Monoclinic Ag2Ga2SeTe3 from first principles

The starting structure is a calculated one from the Open Quantum Materials Database.

Our DFT code relaxed the cell in r2SCAN, with our DFT code's soft PAW datasets, plane waves to 500 eV, Gaussian smearing of 0.1 eV. A copy was also relaxed with the hybrid HSE06 (our DFT code) and PBEsol (our DFT code).

Computing times, on virtual CPUs of a shared AMD EPYC server
Method | k-points | One run
r2SCAN (our DFT code) | 7×7×7 | 4 min on 2 CPUs
PBEsol (our DFT code) | 7×7×7 | 4.3 min on 1 CPU
r2SCAN (our DFT code, second run) | 7×7×7 | 1.9 min on 2 CPUs
mBEEF (VASP) | 7×7×7 | not given
HSE06 (our DFT code) | 7×7×7 | 1.8 min on 16 CPUs
HISS (our DFT code) | 7×7×7 | 2.5 min on 16 CPUs
One run is the wall time to compute the 8-atom cell from scratch, at fixed geometry with those k-points, plus any analysis of its bands, orbitals and charges, which differs between methods.

Spin-orbit coupling is left out of the properties listed below, though the crystal holds Te.

data_Ag2Ga2SeTe3
_symmetry_space_group_name_H-M 'C2'
_symmetry_Int_Tables_number 5
_cell_length_a 13.287
_cell_length_b 6.32
_cell_length_c 6.239
_cell_angle_alpha 90
_cell_angle_beta 117.01
_cell_angle_gamma 90
loop_
_atom_site_label
_atom_site_fract_x
_atom_site_fract_y
_atom_site_fract_z
Ga1 0.1215 0.479 0.3821
Se1 0 0.2681 0.5
Ag1 0.1185 0.0009 0.858
Te1 0 0.7123 0
Te2 0.2501 0.2357 0.2672

Ga has 1 Se at 2.45 and 3 Te at 2.63 to 2.64 Å; Ag has 1 Se at 2.67 and 3 Te at 2.78 to 2.80 Å.

At 0 K, r2SCAN finds no imaginary vibration at the zone centre.

Property | Method and value
Band gap (eV) | r2SCAN gives 0.74, HSE06 gives 1.21, PBEsol gives 0.24
Formation energy (eV/atom) | r2SCAN gives −0.383, HSE06 gives −0.438, PBEsol gives −0.265
Volume per atom (Å³) | r2SCAN gives 29.18, HSE06 gives 29.38, PBEsol gives 28.37
Harmonic-mean electron mass (m_e) | HSE06 gives 0.100
Harmonic-mean hole mass (m_e) | HSE06 gives 0.22

In r2SCAN the gap is direct. The hybrid HISS in our DFT code disagrees on the band gap, giving 1.67 eV.